Relaxed structures: Ni2GeO4

Biaxial strain was applied to Ni2GeO4 in the (001) plane. Positive strain is tensile. The atoms and the rest of the lattice relaxed, so that the only stress is the imposed one.

Ni2GeO4 (Fd-3m), spin-polarized, relaxed in PBEsol0:
{"group": "Fd-3m", "origin": 2, "cell": {"a": 8.148}, "sites": [["Ge", "8b", 0.125, 0.125, 0.625], ["Ni", "16c", 0, 0, 0], ["O", "32e", 0.0001, 0.0001, 0.2499]]}

Ni2GeO4 (Fd-3m), -2% biaxial strain in the (001) plane, spin-polarized, relaxed in HSE06:
{"group": "I4_1/amd", "origin": 2, "cell": {"a": 5.703, "c": 8.388}, "sites": [["Ge", "4b", 0, 0.25, 0.375], ["Ni", "8c", 0, 0, 0], ["O", "16h", 0, 0.0029, 0.2478]]}

Ni2GeO4 (Fd-3m), -2% biaxial strain in the (001) plane, spin-polarized, relaxed in PBEsol:
{"group": "I4_1/amd", "origin": 2, "cell": {"a": 5.682, "c": 8.37}, "sites": [["Ge", "4b", 0, 0.25, 0.375], ["Ni", "8c", 0, 0, 0], ["O", "16h", 0, 0.0002, 0.7548]]}

Ni2GeO4 (Fd-3m), -2% biaxial strain in the (001) plane, spin-polarized, relaxed in r2SCAN:
{"group": "I4_1/amd", "origin": 2, "cell": {"a": 5.698, "c": 8.383}, "sites": [["Ge", "4b", 0, 0.25, 0.375], ["Ni", "8c", 0, 0, 0], ["O", "16h", 0, 0.0022, 0.2471]]}

Ni2GeO4 (Fd-3m), -2% biaxial strain in the (001) plane, spin-polarized, relaxed in r2SCAN+rVV10:
{"group": "I4_1/amd", "origin": 2, "cell": {"a": 5.682, "c": 8.362}, "sites": [["Ge", "4b", 0, 0.25, 0.375], ["Ni", "8c", 0, 0, 0], ["O", "16h", 0, 0.0022, 0.2467]]}

Ni2GeO4 (Fd-3m), -2% biaxial strain in the (001) plane, spin-polarized, relaxed in PBEsol0:
{"group": "I4_1/amd", "origin": 2, "cell": {"a": 5.646, "c": 8.307}, "sites": [["Ge", "4b", 0, 0.25, 0.375], ["Ni", "8c", 0, 0, 0], ["O", "16h", 0, 0.0024, 0.247]]}

Ni2GeO4 (Fd-3m), -1% biaxial strain in the (001) plane, spin-polarized, relaxed in HSE06:
{"group": "I4_1/amd", "origin": 2, "cell": {"a": 5.761, "c": 8.309}, "sites": [["Ge", "4b", 0, 0.25, 0.375], ["Ni", "8c", 0, 0, 0], ["O", "16h", 0, 0.0018, 0.2491]]}

Ni2GeO4 (Fd-3m), -1% biaxial strain in the (001) plane, spin-polarized, relaxed in PBEsol:
{"group": "I4_1/amd", "origin": 2, "cell": {"a": 5.74, "c": 8.285}, "sites": [["Ge", "4b", 0, 0.25, 0.375], ["Ni", "8c", 0, 0, 0], ["O", "16h", 0, 0.0017, 0.7532]]}

Ni2GeO4 (Fd-3m), -1% biaxial strain in the (001) plane, spin-polarized, relaxed in r2SCAN:
{"group": "I4_1/amd", "origin": 2, "cell": {"a": 5.756, "c": 8.302}, "sites": [["Ge", "4b", 0, 0.25, 0.375], ["Ni", "8c", 0, 0, 0], ["O", "16h", 0, 0.0009, 0.2485]]}

Ni2GeO4 (Fd-3m), -1% biaxial strain in the (001) plane, spin-polarized, relaxed in r2SCAN+rVV10:
{"group": "I4_1/amd", "origin": 2, "cell": {"a": 5.74, "c": 8.281}, "sites": [["Ge", "4b", 0, 0.25, 0.375], ["Ni", "8c", 0, 0, 0], ["O", "16h", 0, 0.0008, 0.2482]]}

Ni2GeO4 (Fd-3m), -1% biaxial strain in the (001) plane, spin-polarized, relaxed in PBEsol0:
{"group": "I4_1/amd", "origin": 2, "cell": {"a": 5.704, "c": 8.228}, "sites": [["Ge", "4b", 0, 0.25, 0.375], ["Ni", "8c", 0, 0, 0], ["O", "16h", 0, 0.0011, 0.2485]]}

Ni2GeO4 (Fd-3m), +1% biaxial strain in the (001) plane, spin-polarized, relaxed in HSE06:
{"group": "I4_1/amd", "origin": 2, "cell": {"a": 5.878, "c": 8.152}, "sites": [["Ge", "4b", 0, 0.25, 0.375], ["Ni", "8c", 0, 0, 0], ["O", "16h", 0, 0.0001, 0.7483]]}

Ni2GeO4 (Fd-3m), +1% biaxial strain in the (001) plane, spin-polarized, relaxed in PBEsol:
{"group": "I4_1/amd", "origin": 2, "cell": {"a": 5.856, "c": 8.114}, "sites": [["Ge", "4b", 0, 0.25, 0.375], ["Ni", "8c", 0, 0, 0], ["O", "16h", 0, 0.0045, 0.7499]]}

Ni2GeO4 (Fd-3m), +1% biaxial strain in the (001) plane, spin-polarized, relaxed in r2SCAN:
{"group": "I4_1/amd", "origin": 2, "cell": {"a": 5.872, "c": 8.142}, "sites": [["Ge", "4b", 0, 0.25, 0.375], ["Ni", "8c", 0, 0, 0], ["O", "16h", 0, 0.0013, 0.7487]]}

Ni2GeO4 (Fd-3m), +1% biaxial strain in the (001) plane, spin-polarized, relaxed in r2SCAN+rVV10:
{"group": "I4_1/amd", "origin": 2, "cell": {"a": 5.856, "c": 8.119}, "sites": [["Ge", "4b", 0, 0.25, 0.375], ["Ni", "8c", 0, 0, 0], ["O", "16h", 0, 0.0017, 0.7487]]}

Ni2GeO4 (Fd-3m), +1% biaxial strain in the (001) plane, spin-polarized, relaxed in PBEsol0:
{"group": "I4_1/amd", "origin": 2, "cell": {"a": 5.819, "c": 8.069}, "sites": [["Ge", "4b", 0, 0.25, 0.375], ["Ni", "8c", 0, 0, 0], ["O", "16h", 0, 0.0012, 0.7486]]}

Ni2GeO4 (Fd-3m), +2% biaxial strain in the (001) plane, spin-polarized, relaxed in HSE06:
{"group": "I4_1/amd", "origin": 2, "cell": {"a": 5.936, "c": 8.075}, "sites": [["Ge", "4b", 0, 0.25, 0.375], ["Ni", "8c", 0, 0, 0], ["O", "16h", 0, 0.0008, 0.7471]]}

Ni2GeO4 (Fd-3m), +2% biaxial strain in the (001) plane, spin-polarized, relaxed in PBEsol:
{"group": "I4_1/amd", "origin": 2, "cell": {"a": 5.914, "c": 8.028}, "sites": [["Ge", "4b", 0, 0.25, 0.375], ["Ni", "8c", 0, 0, 0], ["O", "16h", 0, 0.0058, 0.7483]]}

Ni2GeO4 (Fd-3m), +2% biaxial strain in the (001) plane, spin-polarized, relaxed in r2SCAN:
{"group": "I4_1/amd", "origin": 2, "cell": {"a": 5.93, "c": 8.063}, "sites": [["Ge", "4b", 0, 0.25, 0.375], ["Ni", "8c", 0, 0, 0], ["O", "16h", 0, 0.0022, 0.7473]]}

Ni2GeO4 (Fd-3m), +2% biaxial strain in the (001) plane, spin-polarized, relaxed in r2SCAN+rVV10:
{"group": "I4_1/amd", "origin": 2, "cell": {"a": 5.914, "c": 8.038}, "sites": [["Ge", "4b", 0, 0.25, 0.375], ["Ni", "8c", 0, 0, 0], ["O", "16h", 0, 0.0028, 0.7472]]}

Ni2GeO4 (Fd-3m), +2% biaxial strain in the (001) plane, spin-polarized, relaxed in PBEsol0:
{"group": "I4_1/amd", "origin": 2, "cell": {"a": 5.877, "c": 7.99}, "sites": [["Ge", "4b", 0, 0.25, 0.375], ["Ni", "8c", 0, 0, 0], ["O", "16h", 0, 0.0022, 0.7471]]}

Ni2GeO4 (Fd-3m), +2% biaxial strain in the (001) plane, other dimensions held, spin-polarized, relaxed in HSE06:
{"group": "I4_1/amd", "origin": 2, "cell": {"a": 5.936, "c": 8.23}, "sites": [["Ge", "4b", 0, 0.25, 0.375], ["Ni", "8c", 0, 0, 0], ["O", "16h", 0, 0.0009, 0.2517]]}

Ni2GeO4 (Fd-3m), +2% biaxial strain in the (001) plane, other dimensions held, spin-polarized, relaxed in PBEsol:
{"group": "I4_1/amd", "origin": 2, "cell": {"a": 5.914, "c": 8.2}, "sites": [["Ge", "4b", 0, 0.25, 0.375], ["Ni", "8c", 0, 0, 0], ["O", "16h", 0, 0.0037, 0.7501]]}

Ni2GeO4 (Fd-3m), +2% biaxial strain in the (001) plane, other dimensions held, spin-polarized, relaxed in r2SCAN:
{"group": "I4_1/amd", "origin": 2, "cell": {"a": 5.93, "c": 8.222}, "sites": [["Ge", "4b", 0, 0.25, 0.375], ["Ni", "8c", 0, 0, 0], ["O", "16h", 0, 0.0004, 0.7487]]}

Ni2GeO4 (Fd-3m), +2% biaxial strain in the (001) plane, other dimensions held, spin-polarized, relaxed in r2SCAN+rVV10:
{"group": "I4_1/amd", "origin": 2, "cell": {"a": 5.914, "c": 8.2}, "sites": [["Ge", "4b", 0, 0.25, 0.375], ["Ni", "8c", 0, 0, 0], ["O", "16h", 0, 0.0008, 0.7487]]}

Ni2GeO4 (Fd-3m), +2% biaxial strain in the (001) plane, other dimensions held, spin-polarized, relaxed in PBEsol0:
{"group": "I4_1/amd", "origin": 2, "cell": {"a": 5.877, "c": 8.148}, "sites": [["Ge", "4b", 0, 0.25, 0.375], ["Ni", "8c", 0, 0, 0], ["O", "16h", 0, 0.0003, 0.7486]]}
